Relaxed structures: Al6PAs3Sb2

One point defect at a time was put into Al6PAs3Sb2: P-on-As antisite (site 1 of 3); Sb vacancy (site 2 of 2); Li interstitial. The perfect cell has 24 atoms. Its lattice was held, and the atoms relaxed.

A neutral P-on-As antisite (site 1 of 3) in Al6PAs3Sb2 (Pm), 24-atom cell, relaxed in r2SCAN:
24
Lattice="7.1148 4.1095 -0.0022 -7.1148 4.1095 0.0022 -0.0031 4.1095 10.0624" pbc="T T T"
Al 0.142 4.109 0.039
Al 3.462 2.095 0.126
Al -7.018 4.109 0.051
Al 3.462 6.124 0.126
As 0.003 4.109 2.514
P -3.564 6.172 2.511
P 3.551 6.157 2.509
As -0.006 8.219 2.515
Al 1.246 2.05 3.243
Al 1.246 6.169 3.243
Al -2.446 4.109 3.263
Al 4.674 4.109 3.275
As -2.433 4.109 5.768
As -2.415 8.219 5.766
Sb -5.897 6.154 5.885
Sb 1.218 6.175 5.883
Al -1.305 6.16 6.568
Al 5.809 6.169 6.566
Al -4.635 8.219 6.847
Al 2.478 8.219 6.912
Sb -1.221 6.168 9.202
Sb -1.221 10.27 9.202
As -4.696 8.219 9.335
P 2.413 8.219 9.34

A neutral P-on-As antisite (site 1 of 3) in Al6PAs3Sb2 (Pm), 24-atom cell, relaxed in PBEsol:
24
Lattice="7.0986 4.1036 -0.004 -7.0986 4.1036 0.004 -0.0056 4.1036 10.043" pbc="T T T"
Al -7.004 4.104 0.05
Al 0.142 4.104 0.038
Al 3.454 2.094 0.128
Al 3.454 6.113 0.128
As 0.001 4.104 2.513
P 3.544 6.148 2.505
P -3.554 6.163 2.509
As -0.009 8.207 2.512
Al 1.244 2.046 3.237
Al 1.244 6.161 3.237
Al -2.444 4.104 3.251
Al 4.66 4.104 3.264
As -2.433 4.104 5.751
As -2.412 8.207 5.75
Sb -5.881 6.143 5.877
Sb 1.217 6.168 5.873
Al -1.305 6.15 6.55
Al 5.794 6.161 6.546
Al -4.624 8.207 6.84
Al 2.473 8.207 6.908
Sb -1.222 6.161 9.18
Sb -1.222 10.254 9.18
As -4.685 8.207 9.323
P 2.407 8.207 9.327

A neutral Sb vacancy (site 2 of 2) in Al6PAs3Sb2 (Pm), 24-atom cell, relaxed in r2SCAN:
23
Lattice="7.1148 4.1095 -0.0022 -7.1148 4.1095 0.0022 -0.0031 4.1095 10.0624" pbc="T T T"
Al -7.016 4.093 0.067
Al 0.099 4.126 0.065
Al -3.613 6.164 0.121
Al 3.497 6.164 0.174
P 3.527 6.164 2.548
As -0.071 4.137 2.553
P -3.732 6.164 2.58
As -0.071 8.192 2.553
Al 4.603 4.064 3.283
Al -2.511 4.155 3.285
Al 1.214 6.164 3.262
Al 1.015 2.055 3.473
As -2.367 4.11 5.758
As -2.367 8.218 5.758
Sb 1.269 6.164 5.906
Al 6.139 6.164 6.276
Al -1.274 6.164 6.57
Al -4.591 8.082 6.835
Al 2.524 8.356 6.832
Sb -1.158 10.274 9.052
Sb -1.206 6.164 9.218
As -4.693 8.198 9.326
As 2.421 8.24 9.324

A neutral Sb vacancy (site 2 of 2) in Al6PAs3Sb2 (Pm), 24-atom cell, relaxed in PBEsol:
23
Lattice="7.0986 4.1036 -0.004 -7.0986 4.1036 0.004 -0.0056 4.1036 10.043" pbc="T T T"
Al -7.003 4.086 0.072
Al 0.095 4.121 0.068
Al -3.601 6.155 0.119
Al 3.49 6.155 0.178
P 3.517 6.155 2.548
As -0.078 4.128 2.557
P -3.741 6.155 2.577
As -0.078 8.182 2.557
Al 4.583 4.055 3.274
Al -2.516 4.152 3.278
Al 1.208 6.155 3.258
Al 1.008 2.052 3.494
As -2.358 4.09 5.749
As -2.358 8.221 5.749
Sb 1.267 6.155 5.899
Al 6.181 6.155 6.239
Al -1.279 6.155 6.549
Al -4.586 8.059 6.817
Al 2.512 8.356 6.813
Sb -1.156 10.259 9.016
Sb -1.208 6.155 9.195
As -4.685 8.185 9.308
As 2.414 8.23 9.304

A neutral Li interstitial in Al6PAs3Sb2 (Pm), 24-atom cell, relaxed in r2SCAN:
25
Lattice="7.1148 4.1095 -0.0022 -7.1148 4.1095 0.0022 -0.0031 4.1095 10.0624" pbc="T T T"
Al -7.001 4.109 0.068
Al 3.456 2.061 0.156
Al 0.071 4.109 0.182
Al 3.456 6.158 0.156
P 3.55 6.149 2.525
P -3.565 6.179 2.527
As -0.011 8.219 2.522
As -0.004 4.109 2.601
Al -2.474 4.109 3.169
Al -5.863 6.141 3.227
Al 1.252 6.188 3.225
Al 4.674 4.109 3.258
As -2.416 4.109 5.665
As -2.38 8.219 5.777
Sb -5.885 6.17 5.877
Sb 1.23 6.159 5.875
Al -1.336 6.093 6.527
Al 5.779 6.236 6.525
Al 2.577 8.219 6.828
Al -4.597 8.219 6.884
Li -0.017 8.219 7.552
Sb -1.235 6.153 9.202
Sb -1.235 10.285 9.202
As 2.375 8.219 9.323
As -4.693 8.219 9.354

A neutral Li interstitial in Al6PAs3Sb2 (Pm), 24-atom cell, relaxed in PBEsol:
25
Lattice="7.0986 4.1036 -0.004 -7.0986 4.1036 0.004 -0.0056 4.1036 10.043" pbc="T T T"
Al -6.986 4.104 0.068
Al 3.445 2.064 0.159
Al 0.058 4.104 0.19
Al 3.445 6.144 0.159
P 3.542 6.135 2.523
P -3.556 6.175 2.527
As -0.017 8.207 2.521
As -0.006 4.104 2.612
Al -2.475 4.104 3.141
Al 4.663 4.104 3.248
Al -5.849 6.127 3.221
Al 1.25 6.183 3.217
As -2.415 4.104 5.634
As -2.37 8.207 5.764
Sb -5.866 6.161 5.869
Sb 1.232 6.15 5.866
Al -1.331 6.079 6.511
Al 5.768 6.232 6.507
Al 2.577 8.207 6.821
Al -4.58 8.207 6.878
Li -0.017 8.207 7.539
Sb -1.24 6.143 9.18
Sb -1.24 10.271 9.18
As -4.681 8.207 9.343
As 2.356 8.207 9.307
